Relaxed structures: Mo2RhCo5

In Mo2RhCo5, one Mo atom in 8 (site 1 of 2) was replaced by Nb or Ta. All runs used one cell of 32 atoms, in which the atoms and the lattice relaxed.

Nb substituting for Mo (site 1 of 2) in Mo2RhCo5 (Amm2), 1 in 8, spin-polarized, relaxed in PBEsol:
{"group": "Cmm2", "cell": {"a": 8.181, "b": 10.319, "c": 8.837}, "sites": [["Co", "2a", 0, 0, 0.4969], ["Co", "2b", 0, 0.5, 0.4966], ["Co", "4e", 0, 0.1258, 0.7368], ["Co", "4e", 0, 0.1263, 0.2411], ["Co", "4e", 0, 0.2519, 0.9967], ["Co", "4e", 0, 0.3744, 0.7381], ["Co", "4e", 0, 0.3752, 0.2396], ["Co", "8f", 0.2477, 0.3702, 0.0779], ["Co", "8f", 0.2497, 0.3782, 0.5764], ["Mo", "2b", 0, 0.5, 0.0004], ["Mo", "4c", 0.25, 0.25, 0.8264], ["Mo", "4d", 0.2493, 0, 0.3251], ["Mo", "4e", 0, 0.2498, 0.5], ["Nb", "2a", 0, 0, 0.9994], ["Rh", "4c", 0.25, 0.25, 0.3209], ["Rh", "4d", 0.248, 0.5, 0.8186]]}

Nb substituting for Mo (site 1 of 2) in Mo2RhCo5 (Amm2), 1 in 8, spin-polarized, relaxed in r2SCAN (doubtful):
{"group": "Cmm2", "cell": {"a": 8.34, "b": 10.349, "c": 8.881}, "sites": [["Co", "2a", 0, 0, 0.4953], ["Co", "2b", 0, 0.5, 0.4953], ["Co", "4e", 0, 0.1261, 0.2403], ["Co", "4e", 0, 0.1262, 0.7363], ["Co", "4e", 0, 0.2519, 0.9953], ["Co", "4e", 0, 0.3739, 0.7378], ["Co", "4e", 0, 0.3759, 0.2394], ["Co", "8f", 0.2476, 0.3713, 0.0782], ["Co", "8f", 0.2497, 0.3773, 0.5769], ["Mo", "2b", 0, 0.5, 0.9998], ["Mo", "4c", 0.25, 0.25, 0.8263], ["Mo", "4d", 0.2494, 0, 0.3254], ["Mo", "4e", 0, 0.2498, 0.4994], ["Nb", "2a", 0, 0, 0.9983], ["Rh", "4c", 0.25, 0.25, 0.3231], ["Rh", "4d", 0.2478, 0.5, 0.8206]]}

Ta substituting for Mo (site 1 of 2) in Mo2RhCo5 (Amm2), 1 in 8, spin-polarized, relaxed in PBEsol:
{"group": "Cmm2", "cell": {"a": 8.182, "b": 10.319, "c": 8.837}, "sites": [["Co", "2a", 0, 0, 0.4969], ["Co", "2b", 0, 0.5, 0.4967], ["Co", "4e", 0, 0.1258, 0.7369], ["Co", "4e", 0, 0.1263, 0.2413], ["Co", "4e", 0, 0.2518, 0.9967], ["Co", "4e", 0, 0.3742, 0.7381], ["Co", "4e", 0, 0.3751, 0.2397], ["Co", "8f", 0.2476, 0.3701, 0.0779], ["Co", "8f", 0.2497, 0.3782, 0.5764], ["Mo", "2b", 0, 0.5, 0.0004], ["Mo", "4c", 0.25, 0.25, 0.8263], ["Mo", "4d", 0.2494, 0, 0.3252], ["Mo", "4e", 0, 0.2498, 0.4999], ["Rh", "4c", 0.25, 0.25, 0.3209], ["Rh", "4d", 0.2478, 0.5, 0.8185], ["Ta", "2a", 0, 0, 0.999]]}

Ta substituting for Mo (site 1 of 2) in Mo2RhCo5 (Amm2), 1 in 8, spin-polarized, relaxed in r2SCAN (doubtful):
{"group": "Cmm2", "cell": {"a": 8.338, "b": 10.348, "c": 8.879}, "sites": [["Co", "2a", 0, 0, 0.4954], ["Co", "2b", 0, 0.5, 0.4954], ["Co", "4e", 0, 0.1261, 0.2402], ["Co", "4e", 0, 0.1263, 0.7366], ["Co", "4e", 0, 0.2518, 0.9953], ["Co", "4e", 0, 0.3739, 0.7379], ["Co", "4e", 0, 0.3759, 0.2394], ["Co", "8f", 0.2478, 0.3714, 0.0782], ["Co", "8f", 0.2498, 0.3772, 0.577], ["Mo", "2b", 0, 0.5, 0.9998], ["Mo", "4c", 0.25, 0.25, 0.8263], ["Mo", "4d", 0.2494, 0, 0.3255], ["Mo", "4e", 0, 0.2498, 0.4993], ["Rh", "4c", 0.25, 0.25, 0.323], ["Rh", "4d", 0.2478, 0.5, 0.8206], ["Ta", "2a", 0, 0, 0.9978]]}
